Relaxed structures: In2SnBr2I2

One point defect at a time was put into In2SnBr2I2: Sn-on-In antisite; Br-on-I antisite; Br interstitial. The perfect cell has 35 atoms. Its lattice was held, and the atoms relaxed.

In2SnBr2I2 (P-1), relaxed in PBEsol:
{"group": "P-1", "cell": {"a": 4.329, "b": 8.036, "c": 8.115, "alpha": 68.13, "beta": 90.0, "gamma": 74.38}, "sites": [["Br", "2i", 0.4776, 0.045, 0.2316], ["I", "2i", 0.2153, 0.5727, 0.245], ["In", "2i", 0.1215, 0.7549, 0.5535], ["Sn", "1a", 0, 0, 0]]}

A neutral Sn-on-In antisite in In2SnBr2I2 (P-1), 35-atom cell, spin-polarized, relaxed in PBEsol:
35
Lattice="7.7395 6.4933 -0.0092 -4.6098 6.4933 -7.4783 -3.1296 8.6578 7.4875" pbc="T T T"
I -2.044 10.804 -5.693
Br 2.172 10.893 -5.608
Br 2.177 14.973 -5.635
I -2.091 6.529 -5.474
In -0.198 13.007 -4.117
In -0.102 8.747 -4.008
In -4.511 10.847 -3.401
Sn 3.408 12.938 -3.438
In 3.261 8.635 -3.334
I -2.7 8.569 -1.883
I 5.115 10.902 -1.89
Br -6.683 12.928 -1.775
I -2.573 12.94 -1.835
Br 1.057 6.356 -1.695
Br 1.152 11.034 -1.721
Br 1.059 15.172 -1.739
Sn 0.02 8.674 -0.062
Sn 0.021 4.315 0.045
Sn -0.025 13.041 0.016
Sn -0.021 17.3 0.01
Br -1.065 6.604 1.647
I 2.523 8.656 1.743
Br -1.069 10.767 1.689
I 2.556 13.018 1.824
Br -1.188 15.233 1.762
I 2.511 17.306 1.873
In 4.438 10.805 3.29
In -3.278 8.665 3.356
In -3.191 12.921 3.363
In 0.142 8.632 4.081
In 0.191 12.972 4.113
I 2.073 10.796 5.59
I 2.052 15.148 5.717
Br -2.067 10.847 5.757
Sn 4.615 15.118 7.422

A neutral Br-on-I antisite in In2SnBr2I2 (P-1), 35-atom cell, relaxed in PBEsol:
35
Lattice="7.7395 6.4933 -0.0092 -4.6098 6.4933 -7.4783 -3.1296 8.6578 7.4875" pbc="T T T"
I -2.051 10.808 -5.684
Br 2.09 10.879 -5.744
Br -2.218 6.486 -5.452
In -0.251 8.546 -4.223
In -0.17 12.972 -4.143
In -4.442 10.819 -3.354
In 3.313 8.613 -3.337
In 3.27 12.965 -3.323
I -2.537 8.638 -1.846
Br 1.046 10.704 -1.81
I 5.157 10.794 -1.809
I -2.541 12.979 -1.83
Br 1.069 6.53 -1.688
Br -6.646 12.936 -1.735
Br 1.081 15.223 -1.748
Sn -0.008 4.322 -0.006
Sn -0.022 8.668 0.001
Sn 0.028 12.977 -0.021
Sn 0.002 17.32 -0.02
Sn -7.626 15.152 0.064
Br 6.69 8.613 1.712
Br -1.104 15.066 1.651
Br -1.078 6.474 1.75
I 2.547 8.653 1.805
I -5.187 10.837 1.832
Br -1.047 10.926 1.763
I 2.537 13.04 1.854
In 4.449 10.833 3.3
In -3.39 13.088 3.3
In -3.27 8.695 3.38
In 0.189 8.653 4.107
In 0.174 13.031 4.181
I 2.079 10.821 5.623
Br -2.04 10.879 5.723
I 2.169 15.162 5.735

A neutral Br interstitial in In2SnBr2I2 (P-1), 35-atom cell, relaxed in PBEsol:
36
Lattice="7.7395 6.4933 -0.0092 -4.6098 6.4933 -7.4783 -3.1296 8.6578 7.4875" pbc="T T T"
Sn 3.092 13.009 -7.363
I -2.016 6.673 -5.738
Br 2.203 10.67 -5.7
I -2.352 10.785 -5.518
In -0.224 8.809 -4.078
In -0.199 12.851 -4.136
I -1.516 3.689 -3.139
In -4.631 10.686 -3.107
In 3.687 12.373 -3.017
In 3.226 8.959 -2.42
I -2.615 8.459 -1.811
I -2.621 13.016 -1.844
Br 0.885 14.879 -1.664
Br 0.943 6.527 -1.619
I 4.968 6.456 -1.479
Br 0.77 10.971 -1.449
Br 4.426 10.946 -0.181
Sn 0.001 17.452 -0.179
Sn -0.401 4.249 -0.037
Sn -0.136 8.543 0.151
Sn -0.214 13.119 0.224
I -4.859 10.769 0.718
In -3.075 13.049 1.79
Br -0.885 15.671 1.8
Br 6.64 8.636 1.928
Br -1.043 6.483 1.951
I 2.406 8.516 1.956
I 2.232 13.239 2.051
Br -1.005 10.558 2.174
In 4.327 10.927 2.934
In -3.693 9.198 3.533
In 0.146 8.641 4.272
In -0.088 13.004 4.386
Br -2.139 6.836 5.598
I 1.947 10.782 5.611
Br -1.885 10.688 6.042
